Relaxed structures: MgTi2Pd4Zn

One point defect at a time was put into MgTi2Pd4Zn: Mg vacancy; Pd-on-Mg antisite; Zn vacancy. The perfect cell has 32 atoms. Its lattice was held, and the atoms relaxed.

A neutral Mg vacancy in MgTi2Pd4Zn (R-3m), 32-atom cell, relaxed in r2SCAN:
{"group": "R-3m", "cell": {"a": 8.814, "c": 21.63}, "sites": [["Mg", "9e", 0, 0.5, 0], ["Pd", "6c", 0, 0, 0.1236], ["Pd", "6c", 0, 0, 0.3767], ["Pd", "18h", 0.0001, 0.5001, 0.8745], ["Pd", "18h", 0.0099, 0.5049, 0.6257], ["Ti", "6c", 0, 0, 0.2481], ["Ti", "18h", 0.0036, 0.5018, 0.7513], ["Zn", "3b", 0, 0, 0.5], ["Zn", "9d", 0, 0.5, 0.5]]}

A neutral Mg vacancy in MgTi2Pd4Zn (R-3m), 32-atom cell, relaxed in PBEsol:
{"group": "R-3m", "cell": {"a": 8.762, "c": 21.503}, "sites": [["Mg", "9e", 0, 0.5, 0], ["Pd", "6c", 0, 0, 0.1233], ["Pd", "6c", 0, 0, 0.3768], ["Pd", "18h", 0.0003, 0.5002, 0.8744], ["Pd", "18h", 0.0116, 0.5058, 0.6258], ["Ti", "6c", 0, 0, 0.2482], ["Ti", "18h", 0.0036, 0.5018, 0.7514], ["Zn", "3b", 0, 0, 0.5], ["Zn", "9d", 0, 0.5, 0.5]]}

A neutral Mg vacancy in MgTi2Pd4Zn (R-3m), 32-atom cell, relaxed in r2SCAN+SOC:
{"group": "R-3m", "cell": {"a": 8.813, "c": 21.63}, "sites": [["Mg", "9e", 0, 0.5, 0], ["Pd", "6c", 0, 0, 0.1236], ["Pd", "6c", 0, 0, 0.3767], ["Pd", "18h", 0.0002, 0.5001, 0.8746], ["Pd", "18h", 0.0099, 0.505, 0.6257], ["Ti", "6c", 0, 0, 0.2481], ["Ti", "18h", 0.0036, 0.5018, 0.7514], ["Zn", "3b", 0, 0, 0.5], ["Zn", "9d", 0, 0.5, 0.5]]}

A neutral Pd-on-Mg antisite in MgTi2Pd4Zn (R-3m), 32-atom cell, relaxed in r2SCAN:
{"group": "R-3m", "cell": {"a": 8.814, "c": 21.63}, "sites": [["Mg", "9e", 0, 0.5, 0], ["Pd", "3a", 0, 0, 0], ["Pd", "6c", 0, 0, 0.129], ["Pd", "6c", 0, 0, 0.3775], ["Pd", "18h", 0.0039, 0.502, 0.1261], ["Pd", "18h", 0.0091, 0.5046, 0.3769], ["Ti", "6c", 0, 0, 0.2482], ["Ti", "18h", 0.0103, 0.5052, 0.7494], ["Zn", "3b", 0, 0, 0.5], ["Zn", "9d", 0, 0.5, 0.5]]}

A neutral Pd-on-Mg antisite in MgTi2Pd4Zn (R-3m), 32-atom cell, relaxed in PBEsol:
{"group": "R-3m", "cell": {"a": 8.762, "c": 21.503}, "sites": [["Mg", "9e", 0, 0.5, 0], ["Pd", "3a", 0, 0, 0], ["Pd", "6c", 0, 0, 0.1289], ["Pd", "6c", 0, 0, 0.3775], ["Pd", "18h", 0.0035, 0.5017, 0.1261], ["Pd", "18h", 0.0084, 0.5042, 0.3769], ["Ti", "6c", 0, 0, 0.2482], ["Ti", "18h", 0.0106, 0.5053, 0.7493], ["Zn", "3b", 0, 0, 0.5], ["Zn", "9d", 0, 0.5, 0.5]]}

A neutral Pd-on-Mg antisite in MgTi2Pd4Zn (R-3m), 32-atom cell, relaxed in r2SCAN+SOC:
{"group": "R-3m", "cell": {"a": 8.813, "c": 21.63}, "sites": [["Mg", "9e", 0, 0.5, 0], ["Pd", "3a", 0, 0, 0], ["Pd", "6c", 0, 0, 0.1291], ["Pd", "6c", 0, 0, 0.3775], ["Pd", "18h", 0.0039, 0.502, 0.126], ["Pd", "18h", 0.0091, 0.5045, 0.3768], ["Ti", "6c", 0, 0, 0.2482], ["Ti", "18h", 0.0104, 0.5052, 0.7494], ["Zn", "3b", 0, 0, 0.5], ["Zn", "9d", 0, 0.5, 0.5]]}

A neutral Zn vacancy in MgTi2Pd4Zn (R-3m), 32-atom cell, relaxed in r2SCAN:
{"group": "R-3m", "cell": {"a": 8.814, "c": 21.63}, "sites": [["Mg", "3b", 0, 0, 0.5], ["Mg", "9d", 0, 0.5, 0.5], ["Pd", "6c", 0, 0, 0.1206], ["Pd", "6c", 0, 0, 0.3744], ["Pd", "18h", 0.0001, 0.5, 0.1239], ["Pd", "18h", 0.0056, 0.5028, 0.626], ["Ti", "6c", 0, 0, 0.2522], ["Ti", "18h", 0.0005, 0.5002, 0.7477], ["Zn", "9e", 0, 0.5, 0]]}

A neutral Zn vacancy in MgTi2Pd4Zn (R-3m), 32-atom cell, relaxed in PBEsol:
{"group": "R-3m", "cell": {"a": 8.762, "c": 21.503}, "sites": [["Mg", "3b", 0, 0, 0.5], ["Mg", "9d", 0, 0.5, 0.5], ["Pd", "6c", 0, 0, 0.1197], ["Pd", "6c", 0, 0, 0.3742], ["Pd", "18h", 0, 0.5, 0.1237], ["Pd", "18h", 0.0069, 0.5035, 0.6263], ["Ti", "6c", 0, 0, 0.2522], ["Ti", "18h", 0.0003, 0.5002, 0.7478], ["Zn", "9e", 0, 0.5, 0]]}

A neutral Zn vacancy in MgTi2Pd4Zn (R-3m), 32-atom cell, relaxed in r2SCAN+SOC:
{"group": "R-3m", "cell": {"a": 8.813, "c": 21.63}, "sites": [["Mg", "3a", 0, 0, 0], ["Mg", "9e", 0, 0.5, 0], ["Pd", "6c", 0, 0, 0.1256], ["Pd", "6c", 0, 0, 0.3794], ["Pd", "18h", 0.0001, 0.5, 0.6239], ["Pd", "18h", 0.0058, 0.5029, 0.126], ["Ti", "6c", 0, 0, 0.2478], ["Ti", "18h", 0.0005, 0.5003, 0.2477], ["Zn", "9d", 0, 0.5, 0.5]]}
